Relaxed structures: BaAl2HfO6

In BaAl2HfO6, every Ba atom was replaced by Ca, Sr or Pb. Each began in the structure of BaAl2HfO6, and the atoms and the lattice relaxed within its symmetry.

SrAl2HfO6 (R32), held on the lattice of BaAl2HfO6, relaxed in PBE (GPAW):
{"group": "R32", "cell": {"a": 5.401, "c": 13.288}, "sites": [["Al", "6c", 0, 0, 0.245], ["Hf", "3a", 0, 0, 0], ["O", "9d", 0, 0.383, 0], ["O", "9e", 0, 0.5534, 0.5], ["Sr", "3b", 0, 0, 0.5]]}
